Relaxed structures: TaNbO4

In TaNbO4, every Nb atom was replaced by V or W. Each began in the structure of TaNbO4, and the atoms and the lattice relaxed within its symmetry.

TaVO4 (Cmmm), held on the lattice of TaNbO4, spin-polarized, relaxed in PBE (VASP):
{"group": "Cmmm", "cell": {"a": 7.029, "b": 7.036, "c": 2.913}, "sites": [["O", "4h", 0.1955, 0, 0.5], ["O", "4i", 0, 0.2983, 0], ["Ta", "2a", 0, 0, 0], ["V", "2c", 0, 0.5, 0.5]]}
